Relaxed structures: PtCu3

In PtCu3, one Pt atom in 8 was replaced by Cr, Nb or W. All runs used one cell of 32 atoms, in which the atoms and the lattice relaxed.

Cr substituting for Pt in PtCu3 (Pm-3m), 1 in 8, spin-polarized, relaxed in r2SCAN:
{"group": "Pm-3m", "cell": {"a": 7.367}, "sites": [["Cr", "1a", 0, 0, 0], ["Cu", "12i", 0, 0.2497, 0.2497], ["Cu", "12j", 0.2501, 0.2501, 0.5], ["Pt", "1b", 0.5, 0.5, 0.5], ["Pt", "3c", 0, 0.5, 0.5], ["Pt", "3d", 0, 0, 0.5]]}

Cr substituting for Pt in PtCu3 (Pm-3m), 1 in 8, spin-polarized, relaxed in PBEsol:
{"group": "Pm-3m", "cell": {"a": 7.329}, "sites": [["Cr", "1a", 0, 0, 0], ["Cu", "12i", 0, 0.2489, 0.2489], ["Cu", "12j", 0.2501, 0.2501, 0.5], ["Pt", "1b", 0.5, 0.5, 0.5], ["Pt", "3c", 0, 0.5, 0.5], ["Pt", "3d", 0, 0, 0.5]]}

Cr substituting for Pt in PtCu3 (Pm-3m), 1 in 8, spin-polarized, relaxed in r2SCAN+rVV10:
{"group": "Pm-3m", "cell": {"a": 7.336}, "sites": [["Cr", "1a", 0, 0, 0], ["Cu", "12i", 0, 0.2496, 0.2496], ["Cu", "12j", 0.2501, 0.2501, 0.5], ["Pt", "1b", 0.5, 0.5, 0.5], ["Pt", "3c", 0, 0.5, 0.5], ["Pt", "3d", 0, 0, 0.5]]}

Cr substituting for Pt in PtCu3 (Pm-3m), 1 in 8, spin-polarized, relaxed in HSE06:
{"group": "Pm-3m", "cell": {"a": 7.434}, "sites": [["Cr", "1a", 0, 0, 0], ["Cu", "12i", 0, 0.2513, 0.2513], ["Cu", "12j", 0.2503, 0.2503, 0.5], ["Pt", "1b", 0.5, 0.5, 0.5], ["Pt", "3c", 0, 0.5, 0.5], ["Pt", "3d", 0, 0, 0.5]]}

Cr substituting for Pt in PtCu3 (Pm-3m), 1 in 8, spin-polarized, relaxed in HISS:
{"group": "Pm-3m", "cell": {"a": 7.428}, "sites": [["Cr", "1a", 0, 0, 0], ["Cu", "12i", 0, 0.2518, 0.2518], ["Cu", "12j", 0.2503, 0.2503, 0.5], ["Pt", "1b", 0.5, 0.5, 0.5], ["Pt", "3c", 0, 0.5, 0.5], ["Pt", "3d", 0, 0, 0.5]]}

Nb substituting for Pt in PtCu3 (Pm-3m), 1 in 8, relaxed in r2SCAN:
{"group": "Pm-3m", "cell": {"a": 7.385}, "sites": [["Cu", "12i", 0, 0.2512, 0.2512], ["Cu", "12j", 0.2511, 0.2511, 0.5], ["Nb", "1a", 0, 0, 0], ["Pt", "1b", 0.5, 0.5, 0.5], ["Pt", "3c", 0, 0.5, 0.5], ["Pt", "3d", 0, 0, 0.5]]}

Nb substituting for Pt in PtCu3 (Pm-3m), 1 in 8, relaxed in PBEsol:
{"group": "Pm-3m", "cell": {"a": 7.351}, "sites": [["Cu", "12i", 0, 0.2511, 0.2511], ["Cu", "12j", 0.251, 0.251, 0.5], ["Nb", "1a", 0, 0, 0], ["Pt", "1b", 0.5, 0.5, 0.5], ["Pt", "3c", 0, 0.5, 0.5], ["Pt", "3d", 0, 0, 0.5]]}

Nb substituting for Pt in PtCu3 (Pm-3m), 1 in 8, relaxed in r2SCAN+rVV10:
{"group": "Pm-3m", "cell": {"a": 7.355}, "sites": [["Cu", "12i", 0, 0.2512, 0.2512], ["Cu", "12j", 0.2511, 0.2511, 0.5], ["Nb", "1a", 0, 0, 0], ["Pt", "1b", 0.5, 0.5, 0.5], ["Pt", "3c", 0, 0.5, 0.5], ["Pt", "3d", 0, 0, 0.5]]}

Nb substituting for Pt in PtCu3 (Pm-3m), 1 in 8, relaxed in HSE06:
{"group": "Pm-3m", "cell": {"a": 7.44}, "sites": [["Cu", "12i", 0, 0.2514, 0.2514], ["Cu", "12j", 0.2512, 0.2512, 0.5], ["Nb", "1a", 0, 0, 0], ["Pt", "1b", 0.5, 0.5, 0.5], ["Pt", "3c", 0, 0.5, 0.5], ["Pt", "3d", 0, 0, 0.5]]}

Nb substituting for Pt in PtCu3 (Pm-3m), 1 in 8, relaxed in HISS:
{"group": "Pm-3m", "cell": {"a": 7.427}, "sites": [["Cu", "12i", 0, 0.2515, 0.2515], ["Cu", "12j", 0.2513, 0.2513, 0.5], ["Nb", "1a", 0, 0, 0], ["Pt", "1b", 0.5, 0.5, 0.5], ["Pt", "3c", 0, 0.5, 0.5], ["Pt", "3d", 0, 0, 0.5]]}

W substituting for Pt in PtCu3 (Pm-3m), 1 in 8, relaxed in r2SCAN:
{"group": "Pm-3m", "cell": {"a": 7.371}, "sites": [["Cu", "12i", 0, 0.2491, 0.2491], ["Cu", "12j", 0.251, 0.251, 0.5], ["Pt", "1b", 0.5, 0.5, 0.5], ["Pt", "3c", 0, 0.5, 0.5], ["Pt", "3d", 0, 0, 0.5], ["W", "1a", 0, 0, 0]]}

W substituting for Pt in PtCu3 (Pm-3m), 1 in 8, relaxed in PBEsol:
{"group": "Pm-3m", "cell": {"a": 7.338}, "sites": [["Cu", "12i", 0, 0.2492, 0.2492], ["Cu", "12j", 0.2509, 0.2509, 0.5], ["Pt", "1b", 0.5, 0.5, 0.5], ["Pt", "3c", 0, 0.5, 0.5], ["Pt", "3d", 0, 0, 0.5], ["W", "1a", 0, 0, 0]]}

W substituting for Pt in PtCu3 (Pm-3m), 1 in 8, relaxed in r2SCAN+rVV10:
{"group": "Pm-3m", "cell": {"a": 7.341}, "sites": [["Cu", "12i", 0, 0.2492, 0.2492], ["Cu", "12j", 0.2509, 0.2509, 0.5], ["Pt", "1b", 0.5, 0.5, 0.5], ["Pt", "3c", 0, 0.5, 0.5], ["Pt", "3d", 0, 0, 0.5], ["W", "1a", 0, 0, 0]]}

W substituting for Pt in PtCu3 (Pm-3m), 1 in 8, relaxed in HSE06:
{"group": "Pm-3m", "cell": {"a": 7.425}, "sites": [["Cu", "12i", 0, 0.2492, 0.2492], ["Cu", "12j", 0.2512, 0.2512, 0.5], ["Pt", "1b", 0.5, 0.5, 0.5], ["Pt", "3c", 0, 0.5, 0.5], ["Pt", "3d", 0, 0, 0.5], ["W", "1a", 0, 0, 0]]}

W substituting for Pt in PtCu3 (Pm-3m), 1 in 8, relaxed in HISS:
{"group": "Pm-3m", "cell": {"a": 7.412}, "sites": [["Cu", "12i", 0, 0.2492, 0.2492], ["Cu", "12j", 0.2512, 0.2512, 0.5], ["Pt", "1b", 0.5, 0.5, 0.5], ["Pt", "3c", 0, 0.5, 0.5], ["Pt", "3d", 0, 0, 0.5], ["W", "1a", 0, 0, 0]]}
